Trigonal Fe3Mo3Pt2 from first principles

This crystal was modelled from Mo3Pt (Pm-3n) by replacing 50% of the Mo by Ta in an ordered pattern, then replacing Ta by Fe.

How was it computed?
Structure relaxed by PBEsol in a DFT program. Relaxed separately: r2SCAN.

Computing times, on virtual CPUs of a shared AMD EPYC server
Method | k-points | One run
PBEsol | 8×8×8 | 2.8 min on 1 CPU
r2SCAN | 8×8×8 | 2.1 min on 2 CPUs
One run is the wall time to compute the 8-atom cell from scratch, at fixed geometry with those k-points, plus any analysis of its bands, orbitals and charges, which differs between methods.

The density of states is a broadened average over interpolated bands, and can be 20% or more from the value at the Fermi level itself. Bulk Fe3Mo3Pt2 was computed with parallel spins. At its relaxed geometry under PBEsol, the lower of two antiparallel starts ends about 20 meV per magnetic atom higher, and no other order was tried.

Where are the atoms?
{"space_group": "R32 (No. 155, hexagonal axes)", "abc_angstrom": [6.973, 6.973, 7.707], "angles": [90, 90, 120], "sites": [["Mo", "9d", 0, 0.7314, 0], ["Fe", "9e", 0, 0.2792, 0.5], ["Pt", "6c", 0, 0, 0.2655]]}

What does the calculation predict?
Property | Method and value
Formation energy (eV/atom) | PBEsol gives −0.039
Spin moment per atom (μB) | PBEsol gives 0.40, r2SCAN gives 0.88
Volume per atom (Å³) | PBEsol gives 13.52
Bulk modulus (GPa) | PBEsol gives 228
Density of states at E_F (states/eV per atom) | PBEsol gives 1.02, r2SCAN gives 0.97
Shear modulus (GPa) | PBEsol gives 77
Debye temperature from elasticity (K) | PBEsol gives 342
Highest phonon at Γ (cm⁻¹) | PBEsol gives 260

It has no band gap in PBEsol, and the states at the Fermi level are mainly Fe d and Mo d. The machine-learned potential SevenNet-l3i5 has no result, as it relaxes the crystal to another structure.

What is known of its stability?
At 0 K, PBEsol finds no imaginary vibration at the zone centre.